Relaxed structures: MgHf2Zr

In MgHf2Zr, every Hf atom was replaced by Sc, Ti or Ta. Each began in the structure of MgHf2Zr, and the atoms and the lattice relaxed within its symmetry.

MgHf2Zr (P4mm), relaxed in WC (Quantum ESPRESSO):
{"group": "P4mm", "cell": {"a": 3.1, "c": 9.161}, "sites": [["Hf", "1a", 0, 0, 0.4943], ["Hf", "1b", 0.5, 0.5, 0.2609], ["Mg", "1a", 0, 0, 0], ["Zr", "1b", 0.5, 0.5, 0.7364]]}

MgHf2Zr (P4mm), relaxed in r2SCAN-L (VASP):
{"group": "P4mm", "cell": {"a": 3.135, "c": 9.113}, "sites": [["Hf", "1a", 0, 0, 0.4934], ["Hf", "1b", 0.5, 0.5, 0.2569], ["Mg", "1a", 0, 0, 0.0004], ["Zr", "1b", 0.5, 0.5, 0.7409]]}

MgHf2Zr (P4mm), relaxed in LAK (VASP):
{"group": "P4mm", "cell": {"a": 3.187, "c": 9.231}, "sites": [["Hf", "1a", 0, 0, 0.4923], ["Hf", "1b", 0.5, 0.5, 0.2559], ["Mg", "1a", 0, 0, 0.0007], ["Zr", "1b", 0.5, 0.5, 0.7426]]}

MgHf2Zr (P4mm), relaxed in LDA (SIESTA):
{"group": "P4mm", "cell": {"a": 3.057, "c": 9.05}, "sites": [["Hf", "1a", 0, 0, 0.4935], ["Hf", "1b", 0.5, 0.5, 0.2609], ["Mg", "1a", 0, 0, 0.0009], ["Zr", "1b", 0.5, 0.5, 0.7362]]}

MgSc2Zr (P4mm), relaxed in PBEsol (our DFT code):
{"group": "P4mm", "cell": {"a": 3.172, "c": 9.049}, "sites": [["Mg", "1a", 0, 0, 0.9946], ["Sc", "1a", 0, 0, 0.5072], ["Sc", "1b", 0.5, 0.5, 0.2455], ["Zr", "1b", 0.5, 0.5, 0.7442]]}

MgSc2Zr (P4mm), relaxed in WC (Quantum ESPRESSO):
{"group": "P4mm", "cell": {"a": 3.171, "c": 9.059}, "sites": [["Mg", "1a", 0, 0, 0.9947], ["Sc", "1a", 0, 0, 0.507], ["Sc", "1b", 0.5, 0.5, 0.2458], ["Zr", "1b", 0.5, 0.5, 0.7439]]}

MgSc2Zr (P4mm), relaxed in r2SCAN-L (VASP):
{"group": "P4mm", "cell": {"a": 3.226, "c": 8.993}, "sites": [["Mg", "1a", 0, 0, 0.9953], ["Sc", "1a", 0, 0, 0.5071], ["Sc", "1b", 0.5, 0.5, 0.2412], ["Zr", "1b", 0.5, 0.5, 0.7479]]}

MgSc2Zr (P4mm), relaxed in LAK (VASP):
{"group": "P4mm", "cell": {"a": 3.291, "c": 9.08}, "sites": [["Mg", "1a", 0, 0, 0.9946], ["Sc", "1a", 0, 0, 0.5094], ["Sc", "1b", 0.5, 0.5, 0.2378], ["Zr", "1b", 0.5, 0.5, 0.7497]]}

MgSc2Zr (P4mm), relaxed in LDA (SIESTA):
{"group": "P4mm", "cell": {"a": 3.118, "c": 9.003}, "sites": [["Mg", "1a", 0, 0, 0.9955], ["Sc", "1a", 0, 0, 0.5055], ["Sc", "1b", 0.5, 0.5, 0.247], ["Zr", "1b", 0.5, 0.5, 0.7436]]}

MgTi2Zr (P4mm), relaxed in PBEsol (our DFT code):
{"group": "P4mm", "cell": {"a": 2.926, "c": 9.041}, "sites": [["Mg", "1a", 0, 0, 0.0089], ["Ti", "1a", 0, 0, 0.4846], ["Ti", "1b", 0.5, 0.5, 0.2748], ["Zr", "1b", 0.5, 0.5, 0.7232]]}

MgTi2Zr (P4mm), relaxed in WC (Quantum ESPRESSO):
{"group": "P4mm", "cell": {"a": 2.928, "c": 9.047}, "sites": [["Mg", "1a", 0, 0, 0.009], ["Ti", "1a", 0, 0, 0.4845], ["Ti", "1b", 0.5, 0.5, 0.275], ["Zr", "1b", 0.5, 0.5, 0.723]]}

MgTi2Zr (P4mm), relaxed in r2SCAN-L (VASP):
{"group": "P4mm", "cell": {"a": 2.962, "c": 9.038}, "sites": [["Mg", "1a", 0, 0, 0.0099], ["Ti", "1a", 0, 0, 0.4839], ["Ti", "1b", 0.5, 0.5, 0.272], ["Zr", "1b", 0.5, 0.5, 0.7257]]}

MgTi2Zr (P4mm), relaxed in LAK (VASP):
{"group": "P4mm", "cell": {"a": 3.002, "c": 9.193}, "sites": [["Mg", "1a", 0, 0, 0.0099], ["Ti", "1a", 0, 0, 0.4836], ["Ti", "1b", 0.5, 0.5, 0.2725], ["Zr", "1b", 0.5, 0.5, 0.7255]]}

MgTi2Zr (P4mm), relaxed in LDA (SIESTA):
{"group": "P4mm", "cell": {"a": 2.9, "c": 8.939}, "sites": [["Mg", "1a", 0, 0, 0.0097], ["Ti", "1a", 0, 0, 0.4842], ["Ti", "1b", 0.5, 0.5, 0.2742], ["Zr", "1b", 0.5, 0.5, 0.7234]]}

MgTa2Zr (P4mm), unstable to distortion according to a learned potential, relaxed in PBEsol (our DFT code):
{"group": "P4mm", "cell": {"a": 2.831, "c": 9.676}, "sites": [["Mg", "1a", 0, 0, 0.0083], ["Ta", "1a", 0, 0, 0.4916], ["Ta", "1b", 0.5, 0.5, 0.2557], ["Zr", "1b", 0.5, 0.5, 0.7359]]}

MgTa2Zr (P4mm), unstable to distortion according to a learned potential, relaxed in WC (Quantum ESPRESSO):
{"group": "P4mm", "cell": {"a": 2.834, "c": 9.683}, "sites": [["Mg", "1a", 0, 0, 0.0083], ["Ta", "1a", 0, 0, 0.4916], ["Ta", "1b", 0.5, 0.5, 0.2555], ["Zr", "1b", 0.5, 0.5, 0.7361]]}

MgTa2Zr (P4mm), unstable to distortion according to a learned potential, relaxed in r2SCAN-L (VASP):
{"group": "P4mm", "cell": {"a": 2.865, "c": 9.698}, "sites": [["Mg", "1a", 0, 0, 0.0082], ["Ta", "1a", 0, 0, 0.4918], ["Ta", "1b", 0.5, 0.5, 0.2545], ["Zr", "1b", 0.5, 0.5, 0.737]]}

MgTa2Zr (P4mm), unstable to distortion according to a learned potential, relaxed in LAK (VASP):
{"group": "P4mm", "cell": {"a": 2.92, "c": 9.757}, "sites": [["Mg", "1a", 0, 0, 0.0078], ["Ta", "1a", 0, 0, 0.4936], ["Ta", "1b", 0.5, 0.5, 0.2555], ["Zr", "1b", 0.5, 0.5, 0.7347]]}

MgTa2Zr (P4mm), unstable to distortion according to a learned potential, relaxed in LDA (SIESTA):
{"group": "P4mm", "cell": {"a": 2.803, "c": 9.603}, "sites": [["Mg", "1a", 0, 0, 0.0088], ["Ta", "1a", 0, 0, 0.4911], ["Ta", "1b", 0.5, 0.5, 0.2551], ["Zr", "1b", 0.5, 0.5, 0.7366]]}

MgTa2Zr (P4mm), held on the lattice of MgHf2Zr, relaxed in r2SCAN (our DFT code):
{"group": "P4mm", "cell": {"a": 3.129, "c": 9.234}, "sites": [["Mg", "1a", 0, 0, 0.0166], ["Ta", "1a", 0, 0, 0.4872], ["Ta", "1b", 0.5, 0.5, 0.2733], ["Zr", "1b", 0.5, 0.5, 0.7144]]}

MgTa2Zr (P4mm), held on the lattice of MgHf2Zr, relaxed in PBEsol (our DFT code):
{"group": "P4mm", "cell": {"a": 3.094, "c": 9.161}, "sites": [["Mg", "1a", 0, 0, 0.0148], ["Ta", "1a", 0, 0, 0.4878], ["Ta", "1b", 0.5, 0.5, 0.2735], ["Zr", "1b", 0.5, 0.5, 0.7154]]}

MgTa2Zr (P4mm), held on the lattice of MgHf2Zr, relaxed in WC (Quantum ESPRESSO):
{"group": "P4mm", "cell": {"a": 3.101, "c": 9.154}, "sites": [["Mg", "1a", 0, 0, 0.0154], ["Ta", "1a", 0, 0, 0.4875], ["Ta", "1b", 0.5, 0.5, 0.2738], ["Zr", "1b", 0.5, 0.5, 0.7148]]}

MgTa2Zr (P4mm), held on the lattice of MgHf2Zr, relaxed in r2SCAN-L (VASP):
{"group": "P4mm", "cell": {"a": 3.135, "c": 9.114}, "sites": [["Mg", "1a", 0, 0, 0.016], ["Ta", "1a", 0, 0, 0.4872], ["Ta", "1b", 0.5, 0.5, 0.2701], ["Zr", "1b", 0.5, 0.5, 0.7181]]}

MgTa2Zr (P4mm), held on the lattice of MgHf2Zr, relaxed in LAK (VASP):
{"group": "P4mm", "cell": {"a": 3.187, "c": 9.229}, "sites": [["Mg", "1a", 0, 0, 0.0167], ["Ta", "1a", 0, 0, 0.4871], ["Ta", "1b", 0.5, 0.5, 0.2711], ["Zr", "1b", 0.5, 0.5, 0.7166]]}

MgTa2Zr (P4mm), held on the lattice of MgHf2Zr, relaxed in LDA (SIESTA):
{"group": "P4mm", "cell": {"a": 3.057, "c": 9.048}, "sites": [["Mg", "1a", 0, 0, 0.0148], ["Ta", "1a", 0, 0, 0.4872], ["Ta", "1b", 0.5, 0.5, 0.2721], ["Zr", "1b", 0.5, 0.5, 0.7174]]}
